Computed properties of HfTi3AlN3 (P-3m1)

The starting structure is that of Ti4AlN3 (P6_3/mmc), with 1/4 of the Ti replaced by Hf in one ordered arrangement.

How was it computed?
LDA: plane-wave DFT (VASP), gave the structure
PET-OMat-S: machine-learned potential, relaxed for itself

Computing times, on virtual CPUs of a shared server
Method | k-points | One run
LDA (VASP) | 10×10×1 | 3.8 min on 4 CPUs
HSE06 (VASP) | 5×5×1 | 25 min on 8 CPUs
PET-OMat-S | n/a | under 1 s on 1 CPU
One run is the wall time to compute the 16-atom cell from scratch, at fixed geometry with those k-points, plus any analysis of its bands, orbitals and charges, which differs between methods.

What does the calculation predict?
Method | Formation energy (eV/atom) | Volume per atom (Å³) | Bulk modulus (GPa)
LDA | −1.780 | 11.41 | n/a
PET-OMat-S | −1.453 | 12.03 | 188

It has no band gap in LDA.

What is known of its stability?
At 0 K, PET-OMat-S finds no imaginary vibration in a supercell of 64 atoms.

Where are the atoms?
The crystal is trigonal (P-3m1). Its primitive cell in fractional coordinates:
a, b, c = 2.995, 2.995, 23.498 Å; α, β, γ = 90°, 90°, 120°
N 0.6667 0.3333 0.1016
N 0.3333 0.6667 0.6026
N 0 0 0.5
N 0.6667 0.3333 0.3974
N 0.3333 0.6667 0.8984
N 0 0 0
Al 0.6667 0.3333 0.7427
Al 0.3333 0.6667 0.2573
Ti 0.3333 0.6667 0.4479
Ti 0.6667 0.3333 0.5521
Ti 0 0 0.6494
Ti 0.6667 0.3333 0.9478
Ti 0 0 0.3506
Ti 0.3333 0.6667 0.0522
Hf 0 0 0.1572
Hf 0 0 0.8428